Relaxed structures: SnPt3S4Se4

Sheets with different numbers of (100) layers were taken from layered SnPt3S4Se4, stacked as in the bulk. Indices refer to the conventional cell of the ordered crystal (Cm). Each sheet stands free in vacuum, and its atoms and in-plane lattice relaxed.

SnPt3S4Se4 (Cm), relaxed in r2SCAN+D3(BJ) (VASP):
{"group": "Cm", "cell": {"a": 12.442, "b": 3.66, "c": 12.57, "beta": 114.22}, "sites": [["Pt", "2a", 0.0028, 0.5, 0.7555], ["Pt", "2a", 0.49, 0.5, 0.9915], ["Pt", "2a", 0.4928, 0, 0.2466], ["S", "2a", 0.1006, 0.5, 0.9616], ["S", "2a", 0.3837, 0.5, 0.2808], ["S", "2a", 0.389, 0.5, 0.7827], ["S", "2a", 0.389, 0, 0.5506], ["Se", "2a", 0.1062, 0, 0.2056], ["Se", "2a", 0.1311, 0, 0.737], ["Se", "2a", 0.1365, 0.5, 0.4563], ["Se", "2a", 0.3721, 0, 0.0291], ["Sn", "2a", 0.0062, 0, 0.5027]]}

A sheet of SnPt3S4Se4 (Cm), 1 layer, relaxed in rVV10 (our DFT code):
12
Lattice="3.7143 0 0 0 12.8024 0 0 0 16.076" pbc="T T F"
Se 1.857 7.629 6.462
Se 0 4.042 6.618
Se 0 10.743 6.763
S 1.857 1.058 6.901
Sn 0 6.385 8.046
Pt 0 0.064 8.15
Pt 1.857 3.146 8.105
Pt 1.857 9.611 8.074
S 0 2.166 9.394
S 1.857 5.175 9.441
S 0 8.643 9.354
Se 1.857 11.751 9.498

A sheet of SnPt3S4Se4 (Cm), 1 layer, relaxed in r2SCAN+D3(BJ) (VASP):
12
Lattice="3.6441 0 0 0 12.5505 0 0 0 16.076" pbc="T T F"
Se 1.822 7.465 6.495
Se 0 3.972 6.646
Se 0 10.526 6.783
S 1.822 1.04 6.919
Sn 0 6.26 8.049
Pt 0 0.06 8.144
Pt 1.822 3.087 8.105
Pt 1.822 9.421 8.071
S 0 8.469 9.335
S 0 2.124 9.37
S 1.822 5.087 9.425
Se 1.822 11.516 9.466

A sheet of SnPt3S4Se4 (Cm), 2 layers, relaxed in rVV10 (our DFT code):
24
Lattice="3.731 0 0 0 12.8578 0 0 0 21.6152" pbc="T T F"
Se 1.865 7.94 6.432
Se 0 4.234 6.629
Se 0 11.036 6.876
S 1.865 1.257 7.02
Sn 0 6.65 7.957
Pt 1.865 9.87 8.146
Pt 1.865 3.385 8.15
Pt 0 0.282 8.286
S 1.865 5.479 9.369
S 0 8.85 9.384
S 0 2.432 9.469
Se 1.865 11.991 9.605
Se 1.865 1.342 12.128
Se 0 4.825 12.076
Se 1.865 7.961 12.233
S 0 11.147 12.323
Pt 0 0.367 13.557
Pt 0 6.869 13.583
Pt 1.865 10.135 13.553
Sn 1.865 3.631 13.668
S 1.865 12.217 14.821
S 1.865 5.936 14.902
Se 0 9.059 14.928
S 0 2.339 14.99

A sheet of SnPt3S4Se4 (Cm), 2 layers, relaxed in r2SCAN+D3(BJ) (VASP):
24
Lattice="3.651 0 0 0 12.575 0 0 0 21.6152" pbc="T T F"
Se 1.825 7.743 6.401
Se 0 4.165 6.592
Se 0 10.792 6.799
S 1.825 1.241 6.952
Sn 0 6.508 7.918
Pt 1.825 3.318 8.079
Pt 1.825 9.659 8.053
Pt 0 0.277 8.19
S 1.825 5.369 9.303
S 0 8.673 9.286
S 0 2.379 9.367
Se 1.825 11.727 9.485
Se 1.825 1.297 12.226
Se 0 4.713 12.152
Se 1.825 7.784 12.336
S 0 10.896 12.433
Pt 0 0.358 13.645
Pt 1.825 9.906 13.646
Sn 1.825 3.544 13.707
Pt 0 6.71 13.654
S 1.825 5.783 14.945
S 1.825 11.952 14.89
S 0 2.317 15.035
Se 0 8.841 14.989
